Relaxed structures: Ti2ZrMoSe8

In a sheet of Ti2ZrMoSe8, one Se atom in 16 (next to 1 Mo and 2 Ti) was replaced by S or Sb. All runs used one cell of 24 atoms, in which the atoms and the in-plane lattice relaxed.

S substituting for Se (next to 1 Mo and 2 Ti) in a sheet of Ti2ZrMoSe8, 1 in 16, spin-polarized, relaxed in r2SCAN:
24
Lattice="-7.1844 -6.206 0 7.1844 -6.206 0 0 0 16.2391" pbc="T T F"
Se -1.857 -8.216 6.528
Se 1.862 -8.239 6.534
Se -1.862 -2.033 6.534
Se 1.857 -2.01 6.528
Se 0.008 -11.462 6.566
Se -0.008 -5.256 6.566
Se 3.592 -5.196 6.571
S -3.592 -5.193 6.754
Mo -3.592 -9.304 8.108
Zr -0.006 -9.303 8.107
Ti -5.314 -6.186 8.101
Ti -1.87 -6.186 8.101
Ti 1.835 -6.209 8.112
Ti 5.349 -6.209 8.112
Mo -3.592 -3.126 8.119
Zr 0.006 -3.097 8.107
Se -1.854 -10.393 9.688
Se 1.841 -10.389 9.703
Se -3.592 -7.232 9.67
Se -0.008 -7.157 9.658
Se 3.592 -7.229 9.653
Se -1.841 -4.183 9.703
Se 1.854 -4.187 9.688
Se 0.008 -0.951 9.658

S substituting for Se (next to 1 Mo and 2 Ti) in a sheet of Ti2ZrMoSe8, 1 in 16, spin-polarized, relaxed in PBEsol:
24
Lattice="-6.944 -5.9781 0 6.944 -5.9781 0 0 0 16.2391" pbc="T T F"
Se 0.009 -11.05 6.513
Se -1.803 -7.921 6.482
Se 1.814 -7.943 6.486
Se -0.009 -5.071 6.513
Se 3.472 -4.985 6.534
Se -1.814 -1.965 6.486
Se 1.803 -1.943 6.482
S -3.472 -4.991 6.719
Zr 0.004 -8.965 8.11
Mo -3.472 -8.941 8.111
Ti -5.14 -5.966 8.106
Ti -1.804 -5.966 8.106
Ti 1.777 -5.974 8.107
Ti 5.167 -5.974 8.107
Mo -3.472 -3.02 8.112
Zr -0.004 -2.987 8.11
Se -1.805 -10.003 9.73
Se -3.472 -6.974 9.716
Se 3.472 -6.974 9.686
Se -0.004 -6.89 9.711
Se 1.805 -4.025 9.73
Se 0.004 -0.912 9.711
Se 1.796 -10.006 9.752
Se -1.796 -4.028 9.752

Sb substituting for Se (next to 1 Mo and 2 Ti) in a sheet of Ti2ZrMoSe8, 1 in 16, spin-polarized, relaxed in r2SCAN:
24
Lattice="-7.232 -6.2102 0 7.232 -6.2102 0 0 0 16.2391" pbc="T T F"
Sb -3.616 -5.171 6.14
Se -0.02 -11.46 6.58
Se 1.868 -8.257 6.574
Se -1.903 -8.125 6.589
Se 0.02 -5.25 6.58
Se 3.616 -5.157 6.565
Se -1.868 -2.046 6.574
Se 1.903 -1.915 6.589
Mo -3.616 -3.382 7.981
Zr 0.009 -9.33 8.099
Ti 1.9 -6.161 8.132
Ti 5.332 -6.161 8.132
Zr -0.009 -3.12 8.099
Mo 3.616 -3.112 8.185
Ti -5.489 -6.273 8.271
Ti -1.743 -6.273 8.271
Se 3.616 -7.269 9.557
Se -1.842 -10.394 9.726
Se 1.892 -10.348 9.683
Se -3.616 -7.2 9.703
Se 0.028 -7.158 9.716
Se 1.842 -4.184 9.726
Se -1.892 -4.138 9.683
Se -0.028 -0.948 9.716

Sb substituting for Se (next to 1 Mo and 2 Ti) in a sheet of Ti2ZrMoSe8, 1 in 16, spin-polarized, relaxed in PBEsol:
24
Lattice="-6.9766 -5.9786 0 6.9766 -5.9786 0 0 0 16.2391" pbc="T T F"
Sb -3.488 -5.039 6.169
Se 0.013 -11.039 6.519
Se 1.811 -7.95 6.508
Se -1.838 -7.84 6.527
Se -0.013 -5.061 6.519
Se 3.488 -4.937 6.527
Se -1.811 -1.971 6.508
Se 1.838 -1.861 6.527
Mo -3.488 -3.206 8.029
Zr 0.03 -8.982 8.115
Ti 1.812 -5.922 8.102
Ti 5.164 -5.922 8.102
Zr -0.03 -3.004 8.115
Mo -3.488 -8.909 8.174
Ti -5.264 -6.044 8.262
Ti -1.712 -6.044 8.262
Se 3.488 -6.997 9.594
Se -1.801 -9.999 9.746
Se 1.801 -4.02 9.746
Se 1.826 -9.976 9.758
Se -3.488 -6.962 9.789
Se 0.035 -6.891 9.758
Se -1.826 -3.997 9.758
Se -0.035 -0.913 9.758
